Tetragonal AgCoP from first principles

This crystal was derived from RhCoP (P4/nmm) by replacing Rh by Ag.

Our DFT code relaxed the cell in r2SCAN, with our DFT code's soft PAW datasets, plane waves to 500 eV, Gaussian smearing of 0.1 eV. That geometry also served for PBEsol+SOC (VASP). A copy was also relaxed with the hybrid HSE06 (our DFT code) and PBEsol (our DFT code).

Computing times, on virtual CPUs of a shared AMD EPYC server
Method | k-points | One run
r2SCAN (our DFT code) | 11×11×7 | 65 s on 1 CPU
r2SCAN (GPAW) | 11×11×7 | not given
PBEsol (our DFT code) | 11×11×7 | 50 s on 1 CPU
PBEsol+SOC (VASP) | 11×11×7 | not given
r2SCAN+rVV10 (our DFT code) | 11×11×7 | 53 s on 1 CPU
HSE06 (our DFT code) | 9×9×6 | 73 s on 8 CPUs
PBEsol+DMFT (w2dynamics) | 12×12×8 | not given
One run is the wall time to compute the 6-atom cell from scratch, at fixed geometry with those k-points, plus any analysis of its bands, orbitals and charges, which differs between methods. DMFT's k-points and times are for primitive cells, which can have fewer atoms, and one run covers its bands and all the iterations of its loop.

r2SCAN tends to overstate a metal's moments. The formation energy's elemental references include orthorhombic P. HSE06 tends to make a metal's bands too wide and its moments too large, so a GGA is often nearer to measurement. The density of states is a broadened average over interpolated bands, and can be 20% or more from the value at the Fermi level itself. Bulk AgCoP was computed with parallel spins. At its relaxed geometry under PBEsol, the lower of two antiparallel starts ends within 15 meV per magnetic atom, so the true order is left open. That test may not hold for r2SCAN, which finds much larger moments.

The crystal is tetragonal (P4/nmm). Its primitive cell in POSCAR format:
AgCoP
1.0
3.7724 0 0
0 3.7724 0
0 0 5.8859
P Co Ag
2 2 2
Direct
0.5 0 0.8008
0 0.5 0.1992
0 0 0
0.5 0.5 0
0.5 0 0.3718
0 0.5 0.6282

Formation energy (eV/atom): r2SCAN gives −0.155, HSE06 gives −0.072, PBEsol gives −0.258
Spin moment per atom (μB): r2SCAN gives 0.21, HSE06 gives 0.24, PBEsol gives 0.15, PBEsol+SOC gives 0.16
Volume per atom (Å³): r2SCAN gives 13.96, HSE06 gives 14.02, PBEsol gives 13.46
Density of states at E_F (states/eV per atom): r2SCAN gives 0.50, HSE06 gives 0.31, PBEsol gives 0.78, PBEsol+SOC gives 0.78
Highest phonon at Γ (cm⁻¹): HSE06 gives 359, PBEsol gives 367

It has no band gap in r2SCAN. It has none in HSE06 either. Dynamical mean-field theory (PBEsol+DMFT in w2dynamics; U = 7.3 eV and J = 0.88 eV on Co d; a static U of 2 eV on P p) describes the paramagnet at 600 K. Such results depend on U and J, and some true Mott insulators stay metals. The paramagnet is a Fermi liquid. It has a mass enhancement of 1.3 and no large unscreened d moment.

At 0 K, HSE06 finds no imaginary vibration at the zone centre.